Relaxed structures: Ta2Rh3Ni3

One point defect at a time was put into Ta2Rh3Ni3: Ni-on-Rh antisite (site 1 of 3); Ta vacancy. The perfect cell has 32 atoms. Its lattice was held, and the atoms relaxed.

Ta2Rh3Ni3 (Pmmm), relaxed in PBEsol:
{"group": "Pmmm", "cell": {"a": 3.773, "b": 3.78, "c": 7.369}, "sites": [["Ni", "1e", 0, 0.5, 0], ["Ni", "2t", 0.5, 0.5, 0.2465], ["Rh", "1b", 0.5, 0, 0], ["Rh", "1d", 0.5, 0, 0.5], ["Rh", "1g", 0, 0.5, 0.5], ["Ta", "2q", 0, 0, 0.2474]]}

A neutral Ni-on-Rh antisite (site 1 of 3) in Ta2Rh3Ni3 (Pmmm), 32-atom cell, relaxed in PBEsol:
{"group": "Fmmm", "cell": {"a": 7.559, "b": 14.738, "c": 15.093}, "sites": [["Ni", "4a", 0, 0, 0], ["Ni", "16k", 0.25, 0.1232, 0.25], ["Ni", "16n", 0.2465, 0, 0.1239], ["Ni", "16o", 0.2453, 0.1216, 0], ["Rh", "4b", 0, 0, 0.5], ["Rh", "8c", 0, 0.25, 0.25], ["Rh", "8h", 0, 0.2493, 0.5], ["Rh", "8i", 0, 0, 0.2504], ["Rh", "16j", 0.25, 0.25, 0.1246], ["Ta", "16m", 0, 0.1231, 0.1241], ["Ta", "16m", 0, 0.1237, 0.375]]}

A neutral Ta vacancy in Ta2Rh3Ni3 (Pmmm), 32-atom cell, spin-polarized, relaxed in PBEsol:
{"group": "Fmm2", "cell": {"a": 7.559, "b": 15.093, "c": 14.738}, "sites": [["Ni", "8b", 0.25, 0.25, 0.5], ["Ni", "8d", 0.2487, 0, 0.9985], ["Ni", "16e", 0.2496, 0.1249, 0.6233], ["Ni", "16e", 0.2497, 0.1253, 0.8769], ["Rh", "8b", 0.25, 0.25, 0.2498], ["Rh", "8c", 0, 0.1219, 0.9973], ["Rh", "8c", 0, 0.1239, 0.7511], ["Rh", "8c", 0, 0.125, 0.4999], ["Rh", "8c", 0, 0.1256, 0.2508], ["Rh", "8d", 0.2467, 0, 0.7517], ["Ta", "4a", 0, 0, 0.1276], ["Ta", "4a", 0, 0, 0.3761], ["Ta", "4a", 0, 0, 0.6223], ["Ta", "8c", 0, 0.2486, 0.1225], ["Ta", "8c", 0, 0.2495, 0.8768]]}
